Tetragonal Nb2FePtSn2 from first principles

The starting structure is a calculated one from the Open Quantum Materials Database.

How was it computed?
We optimised the atoms and lattice with plane-wave HSE06 in our DFT code, keeping the symmetry. We then ran G0W0@HSE06 (VASP) on the result. For comparison we relaxed it with r2SCAN (our DFT code).

Computing times, on virtual CPUs of a shared AMD EPYC server
Method | k-points | One run
HSE06 (our DFT code) | 4×4×4 | 78 s on 4 CPUs
r2SCAN (our DFT code) | 6×6×6 | 1.9 min on 1 CPU
r2SCAN+rVV10 (our DFT code) | 6×6×6 | 86 s on 1 CPU
DD-r2SCANH (our DFT code) | 3×3×3 | 60 s on 2 CPUs
G0W0@HSE06 (VASP) | 2×2×2 | not given
evGW@r2SCAN (VASP) | 2×2×2 | not given
One run is the wall time to compute the 12-atom cell from scratch, at fixed geometry with those k-points, plus any analysis of its bands, orbitals and charges, which differs between methods. One run of DD-r2SCANH (our DFT code) leaves out the run for its permittivity. Semilocal runs correct the energies, forces and stresses of HSE06 (our DFT code) for a coarse k-mesh, and a single run's time leaves them out.

The G0W0@HSE06 gap is rough, as its basis and k-mesh aren't fully converged. The properties listed below are for a state with no moment on Fe. Spin-orbit coupling is left out of the properties listed below, though the crystal holds Pt.

Where are the atoms?
data_Nb2FePtSn2
_symmetry_space_group_name_H-M 'I-42d'
_symmetry_Int_Tables_number 122
_cell_length_a 6.084
_cell_length_b 6.084
_cell_length_c 12.055
_cell_angle_alpha 90
_cell_angle_beta 90
_cell_angle_gamma 90
loop_
_atom_site_label
_atom_site_fract_x
_atom_site_fract_y
_atom_site_fract_z
Fe1 0 0 0
Nb1 0.25 0.2693 0.375
Sn1 0.2401 0.25 0.125
Pt1 0 0 0.5

What is known of its stability?
At 0 K, PBEsol in our DFT code finds no imaginary vibration at the zone centre.

What does the calculation predict?
Property | HSE06 | G0W0@HSE06 | r2SCAN
Band gap (eV) | 1.09 | 0.50 | 0.70
Formation energy (eV/atom) | −0.272 | n/a | −0.373
Volume per atom (Å³) | 18.59 | n/a | 18.90
Bulk modulus (GPa) | 180 | n/a | 171
Harmonic-mean hole mass (m_e) | n/a | n/a | 1.09
Shear modulus (GPa) | 75 | n/a | 72

In HSE06 the gap is indirect. evGW@r2SCAN tends to overestimate gaps. The self-consistent evGW@r2SCAN in the program VASP gives a band gap of 0.30 eV.